Relaxed structures: MgNi2Cu3

In MgNi2Cu3, one Mg atom in 6 was replaced by Li or Zn. All runs used one cell of 36 atoms, in which the atoms and the lattice relaxed.

MgNi2Cu3 (P6/mmm), relaxed in PBEsol (VASP):
{"group": "P6/mmm", "cell": {"a": 4.725, "c": 4.009}, "sites": [["Cu", "3g", 0, 0.5, 0.5], ["Mg", "1a", 0, 0, 0], ["Ni", "2c", "1/3", "2/3", 0]]}

MgNi2Cu3 (P6/mmm), relaxed in MS-PBEl (VASP):
{"group": "P6/mmm", "cell": {"a": 4.746, "c": 4.005}, "sites": [["Cu", "3g", 0, 0.5, 0.5], ["Mg", "1a", 0, 0, 0], ["Ni", "2c", "1/3", "2/3", 0]]}

Li substituting for Mg in MgNi2Cu3 (P6/mmm), 1 in 6, relaxed in r2SCAN (VASP):
{"group": "P6/mmm", "cell": {"a": 8.199, "c": 8.035}, "sites": [["Cu", "6i", 0, 0.5, 0.2516], ["Cu", "12o", 0.1668, 0.3336, 0.2489], ["Li", "1a", 0, 0, 0], ["Mg", "1b", 0, 0, 0.5], ["Mg", "2c", "1/3", "2/3", 0], ["Mg", "2d", "1/3", "2/3", 0.5], ["Ni", "6j", 0, 0.3365, 0], ["Ni", "6k", 0, 0.3313, 0.5]]}

Li substituting for Mg in MgNi2Cu3 (P6/mmm), 1 in 6, relaxed in PBEsol (VASP):
{"group": "P6/mmm", "cell": {"a": 8.179, "c": 8.012}, "sites": [["Cu", "6i", 0, 0.5, 0.2504], ["Cu", "12o", 0.1667, 0.3335, 0.2495], ["Li", "1a", 0, 0, 0], ["Mg", "1b", 0, 0, 0.5], ["Mg", "2c", "1/3", "2/3", 0], ["Mg", "2d", "1/3", "2/3", 0.5], ["Ni", "6j", 0, 0.3344, 0], ["Ni", "6k", 0, 0.3327, 0.5]]}

Li substituting for Mg in MgNi2Cu3 (P6/mmm), 1 in 6, relaxed in MS-PBEl (VASP):
{"group": "P6/mmm", "cell": {"a": 8.215, "c": 8.012}, "sites": [["Cu", "6i", 0, 0.5, 0.2519], ["Cu", "12o", 0.1663, 0.3326, 0.2486], ["Li", "1a", 0, 0, 0], ["Mg", "1b", 0, 0, 0.5], ["Mg", "2c", "1/3", "2/3", 0], ["Mg", "2d", "1/3", "2/3", 0.5], ["Ni", "6j", 0, 0.3367, 0], ["Ni", "6k", 0, 0.3312, 0.5]]}

Zn substituting for Mg in MgNi2Cu3 (P6/mmm), 1 in 6, relaxed in r2SCAN (VASP):
{"group": "P6/mmm", "cell": {"a": 8.198, "c": 8.026}, "sites": [["Cu", "6i", 0, 0.5, 0.2347], ["Cu", "12o", 0.1673, 0.3345, 0.2572], ["Mg", "1b", 0, 0, 0.5], ["Mg", "2c", "1/3", "2/3", 0], ["Mg", "2d", "1/3", "2/3", 0.5], ["Ni", "6j", 0, 0.3093, 0], ["Ni", "6k", 0, 0.3463, 0.5], ["Zn", "1a", 0, 0, 0]]}

Zn substituting for Mg in MgNi2Cu3 (P6/mmm), 1 in 6, relaxed in PBEsol (VASP):
{"group": "P6/mmm", "cell": {"a": 8.179, "c": 7.994}, "sites": [["Cu", "6i", 0, 0.5, 0.2348], ["Cu", "12o", 0.1672, 0.3343, 0.257], ["Mg", "1b", 0, 0, 0.5], ["Mg", "2c", "1/3", "2/3", 0], ["Mg", "2d", "1/3", "2/3", 0.5], ["Ni", "6j", 0, 0.3092, 0], ["Ni", "6k", 0, 0.3461, 0.5], ["Zn", "1a", 0, 0, 0]]}

Zn substituting for Mg in MgNi2Cu3 (P6/mmm), 1 in 6, relaxed in MS-PBEl (VASP):
{"group": "P6/mmm", "cell": {"a": 8.218, "c": 7.986}, "sites": [["Cu", "6i", 0, 0.5, 0.2337], ["Cu", "12o", 0.1669, 0.3337, 0.2576], ["Mg", "1b", 0, 0, 0.5], ["Mg", "2c", "1/3", "2/3", 0], ["Mg", "2d", "1/3", "2/3", 0.5], ["Ni", "6j", 0, 0.3081, 0], ["Ni", "6k", 0, 0.3475, 0.5], ["Zn", "1a", 0, 0, 0]]}
